Tetragonal HfZr2TiSe8 from first principles

HfZr2TiSe8 was modelled from HfZr2TiO8 (P222; itself made from HfO2 by substitution) by replacing O by Se.

VASP relaxed the cell in PBE, with PBE PAW potentials (Ti_sv, Se, Zr_sv, Hf_pv), a 520 eV cutoff, Gaussian smearing of 0.02 eV. That geometry also served for the hybrid HSE06 (VASP) and r2SCAN (VASP). A copy was also relaxed with the machine-learned potential MACE-MPA-0.

Computing times, on virtual CPUs of a shared server
Method | k-points | One run
PBE (VASP) | 4×4×4 | 5.4 min on 1 CPU
r2SCAN (VASP) | 4×4×4 | 9.3 min on 2 CPUs
HSE06 (VASP) | 2×2×2 | 14 min on 2 CPUs
MACE-MPA-0 | n/a | under 1 s on 1 CPU
One run is the wall time to compute the 12-atom cell from scratch, at fixed geometry with those k-points, plus any analysis of its bands, orbitals and charges, which differs between methods.

A machine-learned potential finds that this structure, once disturbed, distorts and gains at least 132 meV per atom.

The crystal is tetragonal (P-42m). Its primitive cell in POSCAR format:
HfZr2TiSe8
1.0
0 6.6204 0
0 0 -6.6204
-6.4627 0 0
Se Ti Zr Hf
8 1 2 1
Direct
0.2038 0.2962 0.2216
0.2915 0.2085 0.7414
0.2038 0.7038 0.7784
0.2915 0.7915 0.2586
0.7962 0.2962 0.7784
0.7085 0.2085 0.2586
0.7962 0.7038 0.2216
0.7085 0.7915 0.7414
0.5 0 0.5
0.5 0.5 0
0 0 0
0 0.5 0.5

Hf has 8 Se at 2.62 to 3.14 Å; Zr has 8 Se at 2.78 to 2.90 Å; Ti has 8 Se at 2.50 to 3.31 Å.

Property | Method and value
Band gap (eV) | PBE gives 0.24, HSE06 gives 1.02, r2SCAN gives 0.46
Formation energy (eV/atom) | PBE gives −1.004, MACE-MPA-0 gives −1.017
Volume per atom (Å³) | PBE gives 23.60, MACE-MPA-0 gives 23.68
Highest TO phonon at Γ (cm⁻¹) | PBE gives 249, MACE-MPA-0 gives 242

The PBE gap is so narrow that the bands may be crossed or inverted.

At 0 K, PBE finds it unstable, with imaginary vibration at the zone centre (down to 43i cm⁻¹).